Crystal record: MnFe2MgN (P4/mmm)

This crystal was built from MnFe2ZnN (P4/mmm) by replacing Zn by Mg.

How was it computed?
Structure relaxed by PBEsol in the program VASP. Also run on that structure: the hybrid HSE06 (our DFT code).

Computing times, on virtual CPUs of a shared AMD EPYC server
Method | k-points | One run
PBEsol (VASP) | 9×9×9 | not given
r2SCAN (our DFT code) | 9×9×9 | 32 s on 1 CPU
HSE06 (our DFT code) | 7×7×7 | 38 s on 4 CPUs
sX-LDA (VASP) | 5×5×5 | not given
PBEsol+DMFT (w2dynamics) | 16×16×16 | not given
One run is the wall time to compute the 5-atom cell from scratch, at fixed geometry with those k-points, plus any analysis of its bands, orbitals and charges, which differs between methods. DMFT's k-points and times are for primitive cells, which can have fewer atoms, and one run covers its bands and all the iterations of its loop.

The formation energy's elemental references include antiferromagnetic fcc Mn. The anisotropy is the energy with the spins across an axis, as a mean over such directions, less that with them along it. Here that axis is the crystal's main axis of symmetry. It is the spin-orbit part alone, with no dipolar or shape energy, for a perfectly ordered crystal at 0 K, from the magnetic force theorem on a finer k-mesh than the one listed (in the first method, 17×17×17). In tests on 17 metals, PBEsol gave the measured sign for 16, but came within a factor of two for only 10. HSE06 tends to make a metal's bands too wide and its moments too large, so a GGA is often nearer to measurement. The spins were started parallel, and another order may lie lower.

Where are the atoms?
The crystal is tetragonal (P4/mmm). Its primitive cell in POSCAR format:
MnFe2MgN
1.0
-3.7824 0 0
0 -3.7824 0
0 0 3.7397
N Mn Fe Mg
1 1 2 1
Direct
0 0 0.5
0 0 0
0 0.5 0.5
0.5 0 0.5
0.5 0.5 0

What does the calculation predict?
Formation energy (eV/atom): PBEsol gives −0.211
Spin moment per atom (μB): PBEsol gives 0.81, HSE06 gives 1.64
Volume per atom (Å³): PBEsol gives 10.70
Magnetocrystalline anisotropy (positive for an easy axis), in meV/atom: PBEsol gives −0.022

It has no band gap in PBEsol, and the states at the Fermi level are mainly Fe d and Mn d. It has none in HSE06 either. The machine-learned potential MACE-MPA-0 disagrees on the volume per atom, giving 11.51 Å³. The hybrid sX-LDA in the program VASP disagrees on the spin moment per atom, giving 2.06 μB. Local-orbital LDA in the program CP2K has no result, as it didn't converge within the allowed steps. Dynamical mean-field theory (PBEsol+DMFT in w2dynamics; U = 7.2 eV and J = 0.82 eV on Fe d; U = 6.8 eV and J = 0.76 eV on Mn d; a static U of 6 eV on N p) describes the paramagnet at 600 K. Such results depend on U and J, and some true Mott insulators stay metals. The paramagnet is a bad metal, in which d electrons of Mn scatter too strongly to form quasiparticles, so it has no mass enhancement. It has unscreened d moments of up to 2.0 μB.

What is known of its stability?
At 0 K, PBEsol finds no imaginary vibration at the zone centre, though the machine-learned potential MACE-MPA-0 finds it unstable, with imaginary vibration in a supercell of 40 atoms (down to 26i cm⁻¹).